Ni2GaSn3 (Fd-3m)

The starting structure is that of Mg3Ni2Ga (Fd-3m), with Mg replaced by Sn.

VASP relaxed the atoms and the lattice in PBE, with PBE PAW potentials (Ni_pv, Ga_d, Sn_d), a 520 eV cutoff, Gaussian smearing of 0.1 eV and 4×4×4 k-points along the computed cell's own vectors. The spins are collinear and spin–orbit coupling is left out, so no moment has an orbital part. An atom's moment is the part within a sphere round it, so the atoms' moments needn't add up to the cell's.

Computing times, on virtual CPUs of a shared Intel Xeon server
Method | k-points | Work | Runs | Total CPU time
PBE (VASP) | 4×4×4 | 1 cell of 24 atoms, relaxed | 4 | 2.7 h
A total includes any relaxation, mostly from another method's geometry, and further runs for band edges, spin states, other properties or references, whose cells and meshes can differ.

A machine-learned potential finds that the relaxed structure, once disturbed, distorts and gains about 40 meV per atom or more. The PBE formation energy is against the pure elements, each relaxed by the same method, and has no fitted corrections. In a test on known compounds, such values lay typically 0.05 eV per atom from measured enthalpies, and over 0.18 in one case of ten. It doesn't show whether the crystal is stable against other compounds.

The crystal is cubic (Fd-3m). Its 24-atom cell in extended XYZ format, in Å:
24
Lattice="0 6.0918 6.0918 6.0918 0 6.0918 6.0918 6.0918 0" pbc="T T T"
Ni 10.074 10.074 10.074
Ni 5.156 7.028 7.028
Ni 8.202 8.202 10.074
Ni 7.028 5.156 7.028
Ni 10.074 8.202 8.202
Ni 5.156 5.156 5.156
Ni 8.202 10.074 8.202
Ni 7.028 7.028 5.156
Ga 7.615 7.615 7.615
Ga 7.615 4.569 4.569
Ga 4.569 4.569 7.615
Ga 4.569 7.615 4.569
Sn 0.596 3.046 3.046
Sn 6.092 9.733 6.092
Sn 5.496 3.046 3.046
Sn 6.092 2.45 6.092
Sn 3.046 0.596 3.046
Sn 6.092 6.092 9.733
Sn 3.046 5.496 3.046
Sn 6.092 6.092 2.45
Sn 2.45 6.092 6.092
Sn 3.046 3.046 0.596
Sn 9.733 6.092 6.092
Sn 3.046 3.046 5.496

Spin moments in μB, in the same order of atoms:
PBE: 0.00 0.00 0.00 0.00 0.00 0.00 0.00 0.00 0.00 0.00 0.00 0.00 0.00 0.00 0.00 0.00 0.00 0.00 0.00 0.00 0.00 0.00 0.00 0.00

Net spin moment of the 24-atom cell: PBE gives 0.00 μB
Formation energy: PBE gives −0.026 eV/atom
Volume: PBE gives 18.84 Å³ per atom

In PBE the state given has no atom with a moment of 0.1 μB or more, and no gap or one of under 0.1 eV. Its spins started with sizes of 1.5 μB on Ni. The crystal was first relaxed from a start with parallel spins, and two other patterns of signs were then tried at that geometry. Both ended with much the same moments as the first. An order that wasn't tried may lie lower. The relaxation kept the symmetry of the atoms and their starting spins. Any distortions of under 0.02 Å were then averaged out.